Relaxed structures: Y2C3

A uniaxial stress strained Y2C3 along [110]. Positive strain is tensile. The atoms and the rest of the lattice relaxed, so that the only stress is the imposed one.

Y2C3 (I-43d), relaxed in mBEEF (VASP) (doubtful: the cells may differ in a second way, such as a distortion that only some of them made, so their differences needn't come from the stated change):
{"group": "I-43d", "cell": {"a": 8.256}, "sites": [["C", "24d", 0, 0.25, 0.7944], ["Y", "16c", 0.0495, 0.4505, 0.5495]]}

Y2C3 (I-43d), -1% uniaxial strain along [110], relaxed in r2SCAN (VASP) (doubtful: the cells may differ in a second way, such as a distortion that only some of them made, so their differences needn't come from the stated change):
{"group": "Fdd2", "cell": {"a": 11.541, "b": 11.763, "c": 8.257}, "sites": [["C", "8a", 0, 0, 0.804], ["C", "8a", 0, 0, 0.9655], ["C", "16b", 0.0252, 0.2262, 0.496], ["C", "16b", 0.0897, 0.132, 0.4976], ["Y", "16b", 0.0773, 0.1267, 0.199], ["Y", "16b", 0.1238, 0.1778, 0.7976]]}

Y2C3 (I-43d), -1% uniaxial strain along [110], relaxed in PBEsol (GPAW) (doubtful: the cells may differ in a second way, such as a distortion that only some of them made, so their differences needn't come from the stated change):
{"group": "Fdd2", "cell": {"a": 11.383, "b": 11.589, "c": 8.139}, "sites": [["C", "8a", 0, 0, 0.7988], ["C", "8a", 0, 0, 0.9633], ["C", "16b", 0.0231, 0.2282, 0.497], ["C", "16b", 0.095, 0.1368, 0.4989], ["Y", "16b", 0.0758, 0.1259, 0.199], ["Y", "16b", 0.1245, 0.1767, 0.7991]]}

Y2C3 (I-43d), -1% uniaxial strain along [110], relaxed in mBEEF (VASP) (doubtful: the cells may differ in a second way, such as a distortion that only some of them made, so their differences needn't come from the stated change):
{"group": "Fdd2", "cell": {"a": 11.559, "b": 11.807, "c": 8.269}, "sites": [["C", "8a", 0, 0, 0.8076], ["C", "8a", 0, 0, 0.9686], ["C", "16b", 0.0266, 0.2252, 0.4939], ["C", "16b", 0.0863, 0.1282, 0.4971], ["Y", "16b", 0.079, 0.1274, 0.2], ["Y", "16b", 0.1235, 0.1784, 0.7959]]}

Y2C3 (I-43d), -2% uniaxial strain along [110], relaxed in r2SCAN (VASP) (doubtful: the cells may differ in a second way, such as a distortion that only some of them made, so their differences needn't come from the stated change):
{"group": "Fdd2", "cell": {"a": 11.424, "b": 11.81, "c": 8.272}, "sites": [["C", "8a", 0, 0, 0.8046], ["C", "8a", 0, 0, 0.9659], ["C", "16b", 0.0264, 0.226, 0.4952], ["C", "16b", 0.0895, 0.1307, 0.4976], ["Y", "16b", 0.0769, 0.1271, 0.1991], ["Y", "16b", 0.1236, 0.1778, 0.7978]]}

Y2C3 (I-43d), -2% uniaxial strain along [110], relaxed in PBEsol (GPAW) (doubtful: the cells may differ in a second way, such as a distortion that only some of them made, so their differences needn't come from the stated change):
{"group": "Fdd2", "cell": {"a": 11.268, "b": 11.645, "c": 8.152}, "sites": [["C", "8a", 0, 0, 0.8003], ["C", "8a", 0, 0, 0.9647], ["C", "16b", 0.0243, 0.2277, 0.4964], ["C", "16b", 0.0932, 0.134, 0.4986], ["Y", "16b", 0.0757, 0.1265, 0.1987], ["Y", "16b", 0.1241, 0.177, 0.7988]]}

Y2C3 (I-43d), -2% uniaxial strain along [110], relaxed in mBEEF (VASP) (doubtful: the cells may differ in a second way, such as a distortion that only some of them made, so their differences needn't come from the stated change):
{"group": "Fdd2", "cell": {"a": 11.442, "b": 11.84, "c": 8.288}, "sites": [["C", "8a", 0, 0, 0.8074], ["C", "8a", 0, 0, 0.9682], ["C", "16b", 0.0278, 0.2249, 0.4939], ["C", "16b", 0.087, 0.1276, 0.4971], ["Y", "16b", 0.0781, 0.1276, 0.1998], ["Y", "16b", 0.1234, 0.1783, 0.7964]]}

Y2C3 (I-43d), -3% uniaxial strain along [110], relaxed in r2SCAN (VASP) (doubtful: the cells may differ in a second way, such as a distortion that only some of them made, so their differences needn't come from the stated change):
{"group": "Fdd2", "cell": {"a": 11.308, "b": 11.853, "c": 8.29}, "sites": [["C", "8a", 0, 0, 0.8049], ["C", "8a", 0, 0, 0.9661], ["C", "16b", 0.0276, 0.2255, 0.4949], ["C", "16b", 0.0894, 0.1294, 0.4976], ["Y", "16b", 0.0763, 0.1274, 0.1989], ["Y", "16b", 0.1234, 0.1778, 0.7981]]}

Y2C3 (I-43d), -3% uniaxial strain along [110], relaxed in PBEsol (GPAW) (doubtful: the cells may differ in a second way, such as a distortion that only some of them made, so their differences needn't come from the stated change):
{"group": "Fdd2", "cell": {"a": 11.153, "b": 11.697, "c": 8.166}, "sites": [["C", "8a", 0, 0, 0.8012], ["C", "8a", 0, 0, 0.9654], ["C", "16b", 0.0254, 0.2272, 0.4961], ["C", "16b", 0.0923, 0.132, 0.4985], ["Y", "16b", 0.0754, 0.1269, 0.1986], ["Y", "16b", 0.1237, 0.1772, 0.7986]]}

Y2C3 (I-43d), -3% uniaxial strain along [110], relaxed in mBEEF (VASP) (doubtful: the cells may differ in a second way, such as a distortion that only some of them made, so their differences needn't come from the stated change):
{"group": "Fdd2", "cell": {"a": 11.325, "b": 11.879, "c": 8.307}, "sites": [["C", "8a", 0, 0, 0.8074], ["C", "8a", 0, 0, 0.968], ["C", "16b", 0.0291, 0.2245, 0.4938], ["C", "16b", 0.0875, 0.1267, 0.4971], ["Y", "16b", 0.0774, 0.128, 0.1995], ["Y", "16b", 0.1233, 0.1782, 0.7969]]}

Y2C3 (I-43d), -3% uniaxial strain along [110], other dimensions held, relaxed in r2SCAN (VASP) (doubtful: the cells may differ in a second way, such as a distortion that only some of them made, so their differences needn't come from the stated change):
{"group": "Fdd2", "cell": {"a": 11.308, "b": 11.658, "c": 8.243}, "sites": [["C", "8a", 0, 0, 0.8024], ["C", "8a", 0, 0, 0.9645], ["C", "16b", 0.0253, 0.2271, 0.4958], ["C", "16b", 0.0919, 0.1328, 0.498], ["Y", "16b", 0.0762, 0.1266, 0.1987], ["Y", "16b", 0.1238, 0.177, 0.799]]}

Y2C3 (I-43d), -3% uniaxial strain along [110], other dimensions held, relaxed in PBEsol (GPAW) (doubtful: the cells may differ in a second way, such as a distortion that only some of them made, so their differences needn't come from the stated change):
{"group": "Fdd2", "cell": {"a": 11.153, "b": 11.498, "c": 8.13}, "sites": [["C", "8a", 0, 0, 0.7982], ["C", "8a", 0, 0, 0.9631], ["C", "16b", 0.023, 0.2288, 0.4968], ["C", "16b", 0.0961, 0.1368, 0.4991], ["Y", "16b", 0.0753, 0.1259, 0.1987], ["Y", "16b", 0.1244, 0.1764, 0.7997]]}

Y2C3 (I-43d), -3% uniaxial strain along [110], other dimensions held, relaxed in mBEEF (VASP) (doubtful: the cells may differ in a second way, such as a distortion that only some of them made, so their differences needn't come from the stated change):
{"group": "Fdd2", "cell": {"a": 11.325, "b": 11.676, "c": 8.256}, "sites": [["C", "8a", 0, 0, 0.805], ["C", "8a", 0, 0, 0.9666], ["C", "16b", 0.0266, 0.2262, 0.4948], ["C", "16b", 0.0893, 0.1296, 0.4974], ["Y", "16b", 0.0772, 0.1272, 0.1992], ["Y", "16b", 0.1236, 0.1773, 0.7978]]}
